Relaxed structures: CsMoTeO6

In CsMoTeO6, every Te atom was replaced by S or Se. Each began in the structure of CsMoTeO6, and the atoms and the lattice relaxed within its symmetry.

CsMoTeO6 (P312), relaxed in SOGGA (VASP):
{"group": "P312", "cell": {"a": 5.351, "c": 6.507}, "sites": [["Cs", "1a", 0, 0, 0], ["Mo", "1d", "1/3", "2/3", 0.5], ["O", "6l", 0.0081, 0.4221, 0.6751], ["Te", "1f", "2/3", "1/3", 0.5]]}

CsMoSO6 (P312), spin-polarized, relaxed in PBEsol (VASP) (doubtful):
{"group": "P312", "cell": {"a": 4.955, "c": 6.589}, "sites": [["Cs", "1a", 0, 0, 0], ["Mo", "1d", "1/3", "2/3", 0.5], ["O", "6l", 0.4148, 0.0357, 0.6532], ["S", "1f", "2/3", "1/3", 0.5]]}

CsMoSO6 (P312), spin-polarized, relaxed in SOGGA (VASP) (doubtful):
{"group": "P312", "cell": {"a": 4.944, "c": 6.585}, "sites": [["Cs", "1a", 0, 0, 0], ["Mo", "1d", "1/3", "2/3", 0.5], ["O", "6l", 0.4146, 0.0361, 0.653], ["S", "1f", "2/3", "1/3", 0.5]]}

CsMoSeO6 (P312), relaxed in PBEsol (VASP):
{"group": "P312", "cell": {"a": 5.159, "c": 6.582}, "sites": [["Cs", "1a", 0, 0, 0], ["Mo", "1d", "1/3", "2/3", 0.5], ["O", "6l", 0.4132, 0.0067, 0.6672], ["Se", "1f", "2/3", "1/3", 0.5]]}

CsMoSeO6 (P312), relaxed in SOGGA (VASP):
{"group": "P312", "cell": {"a": 5.147, "c": 6.578}, "sites": [["Cs", "1a", 0, 0, 0], ["Mo", "1d", "1/3", "2/3", 0.5], ["O", "6l", 0.4135, 0.0072, 0.6671], ["Se", "1f", "2/3", "1/3", 0.5]]}

CsMoSeO6 (P312), held on the lattice of CsMoTeO6, relaxed in r2SCAN (VASP):
{"group": "P312", "cell": {"a": 5.345, "c": 6.606}, "sites": [["Cs", "1a", 0, 0, 0], ["Mo", "1d", "1/3", "2/3", 0.5], ["O", "6l", 0.4234, 0.0055, 0.6659], ["Se", "1f", "2/3", "1/3", 0.5]]}

CsMoSeO6 (P312), held on the lattice of CsMoTeO6, relaxed in PBEsol (VASP):
{"group": "P312", "cell": {"a": 5.363, "c": 6.51}, "sites": [["Cs", "1a", 0, 0, 0], ["Mo", "1d", "1/3", "2/3", 0.5], ["O", "6l", 0.4221, 0.0019, 0.6692], ["Se", "1f", "2/3", "1/3", 0.5]]}

CsMoSeO6 (P312), held on the lattice of CsMoTeO6, relaxed in SOGGA (VASP):
{"group": "P312", "cell": {"a": 5.351, "c": 6.507}, "sites": [["Cs", "1a", 0, 0, 0], ["Mo", "1d", "1/3", "2/3", 0.5], ["O", "6l", 0.4229, 0.0025, 0.6691], ["Se", "1f", "2/3", "1/3", 0.5]]}
